Relaxed structures: CdV2O6

In CdV2O6, every Cd atom was replaced by Mg, Ca or Zn. Each began in the structure of CdV2O6, and the atoms and the lattice relaxed within its symmetry.

CdV2O6 (C2/m), relaxed in PBEsol (VASP):
{"group": "C2/m", "cell": {"a": 9.387, "b": 3.542, "c": 6.953, "beta": 113.36}, "sites": [["Cd", "2a", 0, 0, 0], ["O", "4i", 0.0254, 0, 0.6939], ["O", "4i", 0.1667, 0.5, 0.1308], ["O", "4i", 0.1933, 0.5, 0.5616], ["V", "4i", 0.1825, 0, 0.6338]]}

CdV2O6 (C2/m), relaxed in LDA (SIESTA):
{"group": "C2/m", "cell": {"a": 9.234, "b": 3.523, "c": 6.834, "beta": 113.65}, "sites": [["Cd", "2a", 0, 0, 0], ["O", "4i", 0.0186, 0, 0.6898], ["O", "4i", 0.1687, 0.5, 0.1263], ["O", "4i", 0.1928, 0.5, 0.5613], ["V", "4i", 0.1799, 0, 0.6316]]}

CaV2O6 (C2/m), relaxed in PBEsol (VASP):
{"group": "C2/m", "cell": {"a": 9.319, "b": 3.582, "c": 7.089, "beta": 112.78}, "sites": [["Ca", "2a", 0, 0, 0], ["O", "4i", 0.0251, 0, 0.689], ["O", "4i", 0.1691, 0.5, 0.1362], ["O", "4i", 0.1951, 0.5, 0.5625], ["V", "4i", 0.1839, 0, 0.6326]]}

CaV2O6 (C2/m), relaxed in LDA (SIESTA):
{"group": "C2/m", "cell": {"a": 9.147, "b": 3.56, "c": 6.976, "beta": 113.11}, "sites": [["Ca", "2a", 0, 0, 0], ["O", "4i", 0.0177, 0, 0.685], ["O", "4i", 0.1711, 0.5, 0.1326], ["O", "4i", 0.1936, 0.5, 0.5617], ["V", "4i", 0.1808, 0, 0.6301]]}

ZnV2O6 (C2/m), relaxed in PBEsol (VASP):
{"group": "C2/m", "cell": {"a": 9.248, "b": 3.491, "c": 6.546, "beta": 112.44}, "sites": [["O", "4i", 0.0292, 0, 0.718], ["O", "4i", 0.1562, 0.5, 0.1106], ["O", "4i", 0.1912, 0.5, 0.5634], ["V", "4i", 0.1884, 0, 0.6506], ["Zn", "2a", 0, 0, 0]]}

ZnV2O6 (C2/m), held on the lattice of CdV2O6, relaxed in PBEsol (VASP):
{"group": "C2/m", "cell": {"a": 9.387, "b": 3.542, "c": 6.954, "beta": 113.37}, "sites": [["O", "4i", 0.047, 0, 0.7293], ["O", "4i", 0.1452, 0.5, 0.1218], ["O", "4i", 0.1968, 0.5, 0.5687], ["V", "4i", 0.1958, 0, 0.6533], ["Zn", "2a", 0, 0, 0]]}

ZnV2O6 (C2/m), held on the lattice of CdV2O6, relaxed in LDA (SIESTA):
{"group": "C2/m", "cell": {"a": 9.234, "b": 3.523, "c": 6.834, "beta": 113.64}, "sites": [["O", "4i", 0.035, 0, 0.7186], ["O", "4i", 0.1503, 0.5, 0.1199], ["O", "4i", 0.1943, 0.5, 0.5659], ["V", "4i", 0.19, 0, 0.6477], ["Zn", "2a", 0, 0, 0]]}
